Relaxed structures: In3SbSe2

In In3SbSe2 at 0.5 GPa, every In atom was replaced by Al or Sc. Each began in the structure of In3SbSe2, and the atoms and the lattice relaxed at 0.5 GPa within its symmetry.

In3SbSe2 (Immm), at 0.5 GPa, relaxed in AM05 (VASP):
{"group": "Immm", "cell": {"a": 4.155, "b": 5.871, "c": 12.466}, "sites": [["In", "2a", 0, 0, 0], ["In", "4i", 0, 0, 0.3299], ["Sb", "2d", 0, 0.5, 0], ["Se", "4j", 0, 0.5, 0.3265]]}

In3SbSe2 (Immm), at 0.5 GPa, relaxed in r2SCAN+rVV10 (our DFT code):
{"group": "Immm", "cell": {"a": 4.16, "b": 5.883, "c": 12.497}, "sites": [["In", "2a", 0, 0, 0], ["In", "4i", 0, 0, 0.3307], ["Sb", "2d", 0, 0.5, 0], ["Se", "4j", 0, 0.5, 0.3254]]}

In3SbSe2 (Immm), at 0.5 GPa, relaxed in MS0 (VASP):
{"group": "Immm", "cell": {"a": 4.161, "b": 5.905, "c": 12.565}, "sites": [["In", "2a", 0, 0, 0], ["In", "4i", 0, 0, 0.3315], ["Sb", "2d", 0, 0.5, 0], ["Se", "4j", 0, 0.5, 0.3242]]}

In3SbSe2 (Immm), at 0.5 GPa, relaxed in HSE12s (our DFT code):
{"group": "Immm", "cell": {"a": 4.154, "b": 5.913, "c": 12.597}, "sites": [["In", "2a", 0, 0, 0], ["In", "4i", 0, 0, 0.3309], ["Sb", "2d", 0, 0.5, 0], ["Se", "4j", 0, 0.5, 0.3224]]}

In3SbSe2 (Immm), at 0.5 GPa, relaxed in LDA (CP2K):
{"group": "Immm", "cell": {"a": 4.119, "b": 5.818, "c": 12.343}, "sites": [["In", "2a", 0, 0, 0], ["In", "4i", 0, 0, 0.3297], ["Sb", "2d", 0, 0.5, 0], ["Se", "4j", 0, 0.5, 0.3277]]}

Al3SbSe2 (Immm), at 0.5 GPa, relaxed in r2SCAN (our DFT code):
{"group": "Immm", "cell": {"a": 3.914, "b": 5.511, "c": 11.731}, "sites": [["Al", "2a", 0, 0, 0], ["Al", "4i", 0, 0, 0.3296], ["Sb", "2d", 0, 0.5, 0], ["Se", "4j", 0, 0.5, 0.3267]]}

Al3SbSe2 (Immm), at 0.5 GPa, relaxed in PBEsol (our DFT code):
{"group": "Immm", "cell": {"a": 3.897, "b": 5.474, "c": 11.592}, "sites": [["Al", "2a", 0, 0, 0], ["Al", "4i", 0, 0, 0.3285], ["Sb", "2d", 0, 0.5, 0], ["Se", "4j", 0, 0.5, 0.3288]]}

Al3SbSe2 (Immm), at 0.5 GPa, relaxed in MS0 (VASP):
{"group": "Immm", "cell": {"a": 3.902, "b": 5.506, "c": 11.705}, "sites": [["Al", "2a", 0, 0, 0], ["Al", "4i", 0, 0, 0.329], ["Sb", "2d", 0, 0.5, 0], ["Se", "4j", 0, 0.5, 0.3257]]}

Al3SbSe2 (Immm), at 0.5 GPa, relaxed in HSE06 (our DFT code):
{"group": "Immm", "cell": {"a": 3.884, "b": 5.499, "c": 11.699}, "sites": [["Al", "2a", 0, 0, 0], ["Al", "4i", 0, 0, 0.3292], ["Sb", "2d", 0, 0.5, 0], ["Se", "4j", 0, 0.5, 0.3266]]}

Sc3SbSe2 (Immm), at 0.5 GPa, relaxed in r2SCAN (our DFT code):
{"group": "Immm", "cell": {"a": 3.949, "b": 5.62, "c": 11.869}, "sites": [["Sb", "2d", 0, 0.5, 0], ["Sc", "2a", 0, 0, 0], ["Sc", "4i", 0, 0, 0.3243], ["Se", "4j", 0, 0.5, 0.3353]]}

Sc3SbSe2 (Immm), at 0.5 GPa, relaxed in PBEsol (our DFT code):
{"group": "Immm", "cell": {"a": 3.898, "b": 5.549, "c": 11.722}, "sites": [["Sb", "2d", 0, 0.5, 0], ["Sc", "2a", 0, 0, 0], ["Sc", "4i", 0, 0, 0.3224], ["Se", "4j", 0, 0.5, 0.3363]]}

Sc3SbSe2 (Immm), at 0.5 GPa, relaxed in AM05 (VASP):
{"group": "Immm", "cell": {"a": 3.902, "b": 5.555, "c": 11.734}, "sites": [["Sb", "2d", 0, 0.5, 0], ["Sc", "2a", 0, 0, 0], ["Sc", "4i", 0, 0, 0.3223], ["Se", "4j", 0, 0.5, 0.3364]]}

Sc3SbSe2 (Immm), at 0.5 GPa, relaxed in r2SCAN+rVV10 (our DFT code):
{"group": "Immm", "cell": {"a": 3.935, "b": 5.598, "c": 11.824}, "sites": [["Sb", "2d", 0, 0.5, 0], ["Sc", "2a", 0, 0, 0], ["Sc", "4i", 0, 0, 0.324], ["Se", "4j", 0, 0.5, 0.3354]]}

Sc3SbSe2 (Immm), at 0.5 GPa, relaxed in MS0 (VASP):
{"group": "Immm", "cell": {"a": 3.949, "b": 5.627, "c": 11.903}, "sites": [["Sb", "2d", 0, 0.5, 0], ["Sc", "2a", 0, 0, 0], ["Sc", "4i", 0, 0, 0.3254], ["Se", "4j", 0, 0.5, 0.3351]]}

Sc3SbSe2 (Immm), at 0.5 GPa, relaxed in HSE06 (our DFT code):
{"group": "Immm", "cell": {"a": 3.929, "b": 5.61, "c": 11.815}, "sites": [["Sb", "2d", 0, 0.5, 0], ["Sc", "2a", 0, 0, 0], ["Sc", "4i", 0, 0, 0.3239], ["Se", "4j", 0, 0.5, 0.3354]]}

Sc3SbSe2 (Immm), at 0.5 GPa, relaxed in HSE12s (our DFT code):
{"group": "Immm", "cell": {"a": 3.93, "b": 5.61, "c": 11.813}, "sites": [["Sb", "2d", 0, 0.5, 0], ["Sc", "2a", 0, 0, 0], ["Sc", "4i", 0, 0, 0.3239], ["Se", "4j", 0, 0.5, 0.3353]]}

Sc3SbSe2 (Immm), at 0.5 GPa, relaxed in LDA (CP2K):
{"group": "Immm", "cell": {"a": 3.86, "b": 5.495, "c": 11.611}, "sites": [["Sb", "2d", 0, 0.5, 0], ["Sc", "2a", 0, 0, 0], ["Sc", "4i", 0, 0, 0.3226], ["Se", "4j", 0, 0.5, 0.3363]]}
